Relaxed structures: SrCu2O2

In SrCu2O2, one Cu atom in 12 was replaced by Ga or Se. All runs used one cell of 30 atoms, in which the atoms and the lattice relaxed.

SrCu2O2 (Fddd), relaxed in r2SCAN (VASP):
{"group": "Fddd", "origin": 2, "cell": {"a": 7.717, "b": 7.718, "c": 9.845}, "sites": [["Cu", "16c", 0, 0, 0], ["O", "16g", 0.125, 0.125, 0.3755], ["Sr", "8b", 0.125, 0.125, 0.625]]}

SrCu2O2 (started in Fddd), relaxed in PBEsol (Quantum ESPRESSO) (doubtful: it relaxed to a cell whose proportions differ from the given one's by over 8%):
{"group": "I4_1/amd", "origin": 2, "cell": {"a": 5.402, "c": 9.752}, "sites": [["Cu", "8d", 0, 0, 0.5], ["O", "8e", 0, 0.25, 0.1234], ["Sr", "4a", 0, 0.25, 0.875]]}

SrCu2O2 (started in Fddd), relaxed in WC (SIESTA):
{"group": "I4_1/amd", "origin": 2, "cell": {"a": 5.4, "c": 9.818}, "sites": [["Cu", "8c", 0, 0, 0], ["O", "8e", 0, 0.25, 0.128], ["Sr", "4b", 0, 0.25, 0.375]]}

Ga substituting for Cu in SrCu2O2 (Fddd), 1 in 12, relaxed in r2SCAN (VASP):
30
Lattice="2.9235 2.751 -4.8013 2.9184 2.7061 4.7719 5.7543 -10.8274 0.0508" pbc="T T T"
Cu 8.92 -6.598 -3.597
Cu 2.998 1.46 -3.638
O 8.771 -7.986 -2.397
Sr 5.428 -2.793 -2.424
O 5.677 -0.103 -2.412
O 5.641 -5.488 -2.279
Cu 7.276 -5.307 -1.344
Cu 7.116 -0.046 -1.298
Cu 4.302 -0.006 -1.208
Cu 4.188 -5.525 -1.135
Cu 10.223 -5.286 -1.12
Cu 1.476 0.037 -1.135
O 8.691 -5.281 -0.093
O 8.498 0.04 -0.113
Sr 2.804 -2.788 0
O 5.593 -2.84 0.007
Sr 8.486 -2.703 -0.048
O 2.922 0.035 -0.014
O 5.905 2.744 -0.017
Sr 3.088 2.85 -0.004
O 6.404 -7.87 0.163
Cu 5.618 -1.433 1.168
Cu 5.757 1.365 1.167
Ga 5.373 -6.71 1.327
Cu 5.903 -4.116 1.312
O 5.658 -0.033 2.346
O 6.461 -5.506 2.421
Sr 2.906 0.069 2.385
Sr 8.903 -5.353 2.47
O 2.98 2.735 2.469

Ga substituting for Cu in SrCu2O2 (Fddd), 1 in 12, relaxed in PBEsol (Quantum ESPRESSO):
30
Lattice="2.8895 2.7193 -4.761 2.8786 2.6834 4.7331 5.6907 -10.7293 0.0371" pbc="T T T"
Cu 8.806 -6.556 -3.591
Cu 2.964 1.441 -3.615
O 8.661 -7.924 -2.382
Sr 5.372 -2.768 -2.409
O 5.615 -0.112 -2.403
O 5.587 -5.435 -2.287
Cu 7.194 -5.27 -1.339
Cu 7.045 -0.048 -1.293
Cu 4.259 -0.009 -1.195
Cu 4.15 -5.473 -1.141
Cu 10.099 -5.245 -1.116
Cu 1.454 0.034 -1.125
O 8.583 -5.245 -0.087
Sr 8.372 -2.683 -0.056
O 8.41 0.043 -0.103
Sr 2.778 -2.758 -0.002
O 5.533 -2.813 -0.004
O 2.889 0.037 -0.005
O 5.843 2.711 -0.029
Sr 3.052 2.813 -0.005
O 6.333 -7.815 0.125
Cu 5.552 -1.417 1.156
Cu 5.688 1.351 1.16
Ga 5.297 -6.648 1.284
Cu 5.82 -4.065 1.315
O 5.583 -0.033 2.338
O 6.375 -5.446 2.418
Sr 8.792 -5.311 2.435
Sr 2.865 0.07 2.363
O 2.933 2.712 2.437

Ga substituting for Cu in SrCu2O2 (Fddd), 1 in 12, relaxed in WC (SIESTA):
30
Lattice="2.876 2.7124 -4.8072 2.8631 2.6845 4.7823 5.6732 -10.7296 0.0273" pbc="T T T"
Cu 8.758 -6.611 -3.693
Cu 2.959 1.431 -3.657
Sr 5.371 -2.762 -2.432
O 5.593 -0.082 -2.446
O 2.967 2.793 -2.433
O 5.564 -5.427 -2.335
Cu 7.162 -5.297 -1.347
Cu 7.028 -0.04 -1.317
Cu 4.13 -5.479 -1.166
Cu 4.246 -0.008 -1.206
Cu 10.066 -5.248 -1.123
Cu 1.44 0.024 -1.125
O 8.545 -5.265 -0.073
O 8.372 0.033 -0.081
Sr 2.781 -2.756 -0.009
O 5.528 -2.809 -0.015
Sr 8.319 -2.691 -0.038
O 2.882 0.02 0.011
O 5.818 2.706 -0.046
Sr 3.042 2.794 -0.004
O 6.298 -7.838 0.078
Cu 5.531 -1.388 1.142
Cu 5.67 1.358 1.178
Ga 5.281 -6.651 1.278
Cu 5.767 -4.015 1.389
Sr 8.754 -5.328 2.435
O 5.573 -0.027 2.373
Sr 2.845 0.056 2.387
O 2.917 2.703 2.445
O 6.322 -5.427 2.479

Se substituting for Cu in SrCu2O2 (Fddd), 1 in 12, spin-polarized, relaxed in r2SCAN (VASP) (doubtful: two programs disagree under PBEsol):
30
Lattice="2.7216 2.8487 -4.8561 2.7125 2.8959 4.8798 5.3906 -11.4467 -0.0627" pbc="T T T"
Cu 8.093 -7.423 -3.856
Cu 2.646 1.325 -3.642
O 2.685 2.739 -2.467
O 5.382 -6.143 -2.386
Sr 5.502 -2.689 -2.439
O 5.437 -0.037 -2.438
Cu 6.761 -5.719 -1.252
Cu 9.465 -5.696 -1.317
Cu 4.057 -5.741 -1.188
Cu 1.342 -0.118 -1.239
Cu 4.066 0.005 -1.221
Cu 6.79 0.128 -1.203
O 5.406 -8.816 -0.128
O 8.14 -5.294 -0.118
O 2.696 -5.353 -0.013
Sr 2.731 -2.8 -0.025
O 5.447 -2.73 0.026
O 2.695 0.046 -0.003
Sr 2.629 2.698 -0.003
O 5.339 2.849 0.023
Sr 8.193 -2.796 0.087
Se 5.4 -7.143 1.176
Cu 5.485 -1.316 1.201
Cu 5.422 1.453 1.219
Cu 5.429 -4.015 1.351
Sr 8.041 -5.745 2.289
Sr 2.68 -0.039 2.439
O 5.505 0.056 2.416
O 2.714 2.514 2.427
O 5.395 -5.47 2.48

Se substituting for Cu in SrCu2O2 (Fddd), 1 in 12, spin-polarized, relaxed in PBEsol (Quantum ESPRESSO) (doubtful: two programs disagree under PBEsol):
30
Lattice="2.6941 2.8091 -4.7945 2.6837 2.8895 4.837 5.3309 -11.3513 -0.1023" pbc="T T T"
Cu 8.005 -7.379 -3.868
Cu 2.622 1.299 -3.599
O 5.332 -6.136 -2.389
Sr 5.445 -2.684 -2.416
O 5.384 -0.069 -2.419
O 2.662 2.707 -2.434
Cu 6.688 -5.674 -1.259
Cu 9.354 -5.644 -1.321
Cu 4.023 -5.705 -1.198
Cu 1.32 -0.113 -1.227
Cu 4.023 0.001 -1.208
Cu 6.726 0.116 -1.189
O 5.349 -8.722 -0.169
O 8.045 -5.213 -0.13
O 2.678 -5.297 -0.025
Sr 2.701 -2.775 -0.033
O 5.384 -2.704 0.017
O 2.662 0.072 0.003
Sr 2.601 2.687 -0.001
O 5.283 2.833 0.021
Sr 8.107 -2.752 0.082
Se 5.341 -7.079 1.138
Cu 5.424 -1.296 1.182
Cu 5.365 1.446 1.21
Cu 5.371 -3.97 1.349
Sr 7.954 -5.707 2.236
O 5.334 -5.435 2.445
Sr 2.651 -0.031 2.411
O 5.446 0.06 2.4
O 2.674 2.491 2.403

Se substituting for Cu in SrCu2O2 (Fddd), 1 in 12, spin-polarized, relaxed in WC (SIESTA):
30
Lattice="2.7014 2.7437 -4.9451 2.6963 2.7278 4.9355 5.3822 -10.9286 0.0102" pbc="T T T"
O 5.328 -2.593 -4.889
Cu 8.097 -7.051 -3.869
Cu 2.685 1.277 -3.633
Sr 5.425 -2.709 -2.455
O 5.38 -0.012 -2.516
O 2.695 2.701 -2.457
O 5.336 -5.593 -2.426
Cu 9.494 -5.438 -1.268
Cu 1.398 -0.021 -1.259
Cu 3.978 -5.479 -1.196
Cu 6.736 -5.459 -1.232
Cu 4.045 0.006 -1.237
Cu 6.692 0.032 -1.216
O 5.407 -8.444 -0.165
Sr 8.047 -8.209 -0.009
O 8.136 -5.325 -0.039
Sr 2.685 -2.721 -0.005
O 5.395 -2.69 -0.017
O 2.71 0.023 0.041
O 5.366 2.725 -0.028
Sr 8.136 -2.696 0.089
Se 5.385 -6.831 1.24
Cu 5.405 -1.266 1.159
Cu 5.393 1.369 1.23
Cu 5.375 -3.867 1.405
Sr 8.033 -5.494 2.382
O 2.762 2.604 2.414
Sr 2.703 -0.012 2.475
O 5.42 0.014 2.489
O 5.363 -5.217 2.646
